Relaxed structures: ZnV2O6

A uniaxial stress strained ZnV2O6 along [001]. Positive strain is tensile. The atoms and the rest of the lattice relaxed, so that the only stress is the imposed one.

ZnV2O6 (C2/m), unstable to distortion according to a learned potential, relaxed in PBEsol (GPAW):
{"group": "C2/m", "cell": {"a": 9.251, "b": 3.487, "c": 6.568, "beta": 112.0}, "sites": [["O", "4i", 0.0315, 0, 0.721], ["O", "4i", 0.1554, 0.5, 0.1099], ["O", "4i", 0.1913, 0.5, 0.5637], ["V", "4i", 0.1904, 0, 0.6544], ["Zn", "2a", 0, 0, 0]]}

ZnV2O6 (C2/m), -2% uniaxial strain along [001], relaxed in r2SCAN (VASP):
{"group": "C2/m", "cell": {"a": 9.265, "b": 3.525, "c": 6.441, "beta": 112.34}, "sites": [["O", "4i", 0.0272, 0, 0.7156], ["O", "4i", 0.1581, 0.5, 0.1077], ["O", "4i", 0.1923, 0.5, 0.5656], ["V", "4i", 0.1879, 0, 0.6499], ["Zn", "2a", 0, 0, 0]]}

ZnV2O6 (C2/m), -2% uniaxial strain along [001], relaxed in PBEsol (GPAW):
{"group": "C2/m", "cell": {"a": 9.251, "b": 3.518, "c": 6.435, "beta": 112.32}, "sites": [["O", "4i", 0.0277, 0, 0.7169], ["O", "4i", 0.1573, 0.5, 0.107], ["O", "4i", 0.1918, 0.5, 0.5647], ["V", "4i", 0.1885, 0, 0.6514], ["Zn", "2a", 0, 0, 0]]}

ZnV2O6 (C2/m), -1% uniaxial strain along [001], relaxed in r2SCAN (VASP):
{"group": "C2/m", "cell": {"a": 9.262, "b": 3.51, "c": 6.506, "beta": 112.19}, "sites": [["O", "4i", 0.0288, 0, 0.7174], ["O", "4i", 0.1572, 0.5, 0.109], ["O", "4i", 0.1921, 0.5, 0.5651], ["V", "4i", 0.1887, 0, 0.6513], ["Zn", "2a", 0, 0, 0]]}

ZnV2O6 (C2/m), -1% uniaxial strain along [001], relaxed in PBEsol (GPAW):
{"group": "C2/m", "cell": {"a": 9.248, "b": 3.503, "c": 6.5, "beta": 112.23}, "sites": [["O", "4i", 0.0293, 0, 0.7186], ["O", "4i", 0.1565, 0.5, 0.1085], ["O", "4i", 0.1915, 0.5, 0.564], ["V", "4i", 0.1892, 0, 0.6525], ["Zn", "2a", 0, 0, 0]]}

ZnV2O6 (C2/m), +1% uniaxial strain along [001], relaxed in r2SCAN (VASP):
{"group": "C2/m", "cell": {"a": 9.263, "b": 3.481, "c": 6.638, "beta": 111.72}, "sites": [["O", "4i", 0.0328, 0, 0.722], ["O", "4i", 0.1553, 0.5, 0.1118], ["O", "4i", 0.1918, 0.5, 0.5644], ["V", "4i", 0.1911, 0, 0.6547], ["Zn", "2a", 0, 0, 0]]}

ZnV2O6 (C2/m), +1% uniaxial strain along [001], relaxed in PBEsol (GPAW):
{"group": "C2/m", "cell": {"a": 9.257, "b": 3.475, "c": 6.632, "beta": 111.47}, "sites": [["O", "4i", 0.0346, 0, 0.7246], ["O", "4i", 0.1541, 0.5, 0.1111], ["O", "4i", 0.1917, 0.5, 0.5641], ["V", "4i", 0.1926, 0, 0.6571], ["Zn", "2a", 0, 0, 0]]}

ZnV2O6 (C2/m), +2% uniaxial strain along [001], relaxed in r2SCAN (VASP) (doubtful):
{"group": "C2/m", "cell": {"a": 9.271, "b": 3.468, "c": 6.704, "beta": 111.04}, "sites": [["O", "4i", 0.0364, 0, 0.7261], ["O", "4i", 0.1539, 0.5, 0.1128], ["O", "4i", 0.1924, 0.5, 0.5651], ["V", "4i", 0.1938, 0, 0.6581], ["Zn", "2a", 0, 0, 0]]}

ZnV2O6 (C2/m), +2% uniaxial strain along [001], relaxed in PBEsol (GPAW):
{"group": "C2/m", "cell": {"a": 9.263, "b": 3.463, "c": 6.698, "beta": 110.52}, "sites": [["O", "4i", 0.0391, 0, 0.7297], ["O", "4i", 0.1523, 0.5, 0.1122], ["O", "4i", 0.193, 0.5, 0.5655], ["V", "4i", 0.1962, 0, 0.6612], ["Zn", "2a", 0, 0, 0]]}

ZnV2O6 (C2/m), +2% uniaxial strain along [001], other dimensions held, relaxed in r2SCAN (VASP):
{"group": "C2/m", "cell": {"a": 9.286, "b": 3.496, "c": 6.703, "beta": 112.44}, "sites": [["O", "4i", 0.0346, 0, 0.7222], ["O", "4i", 0.1537, 0.5, 0.1137], ["O", "4i", 0.1923, 0.5, 0.5649], ["V", "4i", 0.1909, 0, 0.6532], ["Zn", "2a", 0, 0, 0]]}

ZnV2O6 (C2/m), +2% uniaxial strain along [001], other dimensions held, relaxed in PBEsol (GPAW):
{"group": "C2/m", "cell": {"a": 9.276, "b": 3.489, "c": 6.697, "beta": 112.41}, "sites": [["O", "4i", 0.0358, 0, 0.7243], ["O", "4i", 0.1526, 0.5, 0.1133], ["O", "4i", 0.1918, 0.5, 0.5641], ["V", "4i", 0.1916, 0, 0.6547], ["Zn", "2a", 0, 0, 0]]}
